Relaxed structures: LaCo2Ge2

In LaCo2Ge2, one La atom in 5 was replaced by Ce or Gd. All runs used one cell of 25 atoms, in which the atoms and the lattice relaxed.

Gd substituting for La in LaCo2Ge2 (I4/mmm), 1 in 5, spin-polarized, relaxed in PBEsol (VASP):
{"group": "I4/m", "cell": {"a": 8.932, "c": 10.224}, "sites": [["Co", "4d", 0, 0.5, 0.25], ["Co", "16i", 0.0997, 0.1995, 0.2493], ["Gd", "2a", 0, 0, 0], ["Ge", "4e", 0, 0, 0.3656], ["Ge", "16i", 0.0999, 0.7013, 0.1334], ["La", "8h", 0.0998, 0.6996, 0.5]]}
